Tetragonal Sr2CoGe2O7 from first principles

The starting structure is Materials Project mp-1191317.

VASP relaxed the atoms and the lattice in PBE+U, with PBE PAW potentials (O, Co, Ge_d, Sr_sv), a 520 eV cutoff, Gaussian smearing of 0.05 eV, U = 3.32 eV on Co d and 3×3×4 k-points along the computed cell's own vectors. r2SCAN was run once at that geometry, with no U, from the same starting spins. The spins are collinear and spin–orbit coupling is left out, so no moment has an orbital part. An atom's moment is the part within a sphere round it, so the atoms' moments needn't add up to the cell's. In a test, such moments on V to Ni lay typically 0.2 to 0.4 μB from measured ordered moments. In a test, a search of spin orders like the one below ended with antiparallel spins for three in four known antiferromagnets, and with parallel ones for seven in eight ferromagnets.

Computing times, on virtual CPUs of a shared Intel Xeon server
Method | k-points | Work | Runs | Total CPU time
PBE+U (VASP) | 3×3×4 | 1 cell of 24 atoms, relaxed | 4 | 75 min
r2SCAN (VASP) | 3×3×4 | 1 cell of 24 atoms, fixed geometry | 1 | 52 min
A total includes any relaxation, mostly from another method's geometry, and further runs for band edges, spin states, other properties or references, whose cells and meshes can differ.

The PBE+U formation energy is against the pure elements, each relaxed by the same method but with no U on Co. It includes the fitted corrections of Wang et al. (2021) that the Materials Project uses: −0.687 eV for each O and −1.638 eV for each Co. In a test on known compounds, such values lay typically 0.05 eV per atom from measured enthalpies, and over 0.18 in one case of ten. It doesn't show whether the crystal is stable against other compounds.

Net spin moment of the 24-atom cell: PBE+U gives 0.00 μB, r2SCAN gives 0.00 μB
Formation energy: PBE+U gives −2.516 eV/atom
Volume: PBE+U gives 15.36 Å³ per atom

In PBE+U the state given has antiparallel spins that cancel, and a gap at the computed k-points. Its spins started with sizes of 4 μB on Co. The crystal was first relaxed from a start with parallel spins, and one other pattern of signs was then tried at that geometry. That lay 4 meV per atom of Co below the first state, so it was relaxed in its turn and is the one given. The first had parallel spins, with a net moment of 6.00 μB for this cell. So small a difference leaves the true order open. The relaxation kept the symmetry of the atoms and their starting spins. Any distortions of under 0.02 Å were then averaged out.

The crystal is tetragonal (P-421m). Its 24-atom cell in fractional coordinates:
a, b, c = 8.262, 8.262, 5.4 Å; α, β, γ = 90°, 90°, 90°
O 0.5 0 0.6844
O 0 0.5 0.3156
O 0.1384 0.3616 0.7747
O 0.6384 0.1384 0.2253
O 0.8616 0.6384 0.7747
O 0.3616 0.8616 0.2253
O 0.5824 0.3214 0.7075
O 0.0824 0.1786 0.2925
O 0.4176 0.6786 0.7075
O 0.9176 0.8214 0.2925
O 0.6786 0.5824 0.2925
O 0.1786 0.9176 0.7075
O 0.3214 0.4176 0.2925
O 0.8214 0.0824 0.7075
Co 0 0 0.5
Co 0.5 0.5 0.5
Ge 0.1428 0.3572 0.4519
Ge 0.6428 0.1428 0.5481
Ge 0.8572 0.6428 0.4519
Ge 0.3572 0.8572 0.5481
Sr 0.6658 0.8342 0.0076
Sr 0.1658 0.6658 0.9924
Sr 0.3342 0.1658 0.0076
Sr 0.8342 0.3342 0.9924

Spin moments in μB, in the same order of atoms:
PBE+U: 0.00 0.00 0.00 0.00 0.00 0.00 −0.04 0.04 −0.04 0.04 −0.04 0.04 −0.04 0.04 2.70 −2.70 0.00 0.00 0.00 0.00 0.00 0.00 0.00 0.00
r2SCAN: 0.00 0.00 0.00 0.00 0.00 0.00 −0.05 0.05 −0.05 0.05 −0.05 0.05 −0.05 0.05 2.64 −2.64 0.00 0.00 0.00 0.00 0.00 0.00 0.00 0.00

The measured lattice constant a is 8.1694 Å at 295 K (Endo, 2018; the middle of 3 reports), while PBE+U gives 8.262 Å. The measured lattice constant c is 5.3253 Å at 295 K (Endo, 2018; the middle of 3 reports), while PBE+U gives 5.400 Å. The measured ordered moment of Co is 2.81 μB at 2 K (Endo, 2018; one of 2 reports; it includes the orbital moment), while PBE+U gives 2.69 μB. The measured saturation moment per atom in the basal plane is 0.285 μB at 1 K (Akaki et al., 2017; it includes the orbital moment). The measured saturation moment per atom along c is 0.275 μB at 1 K (Akaki et al., 2017; it includes the orbital moment).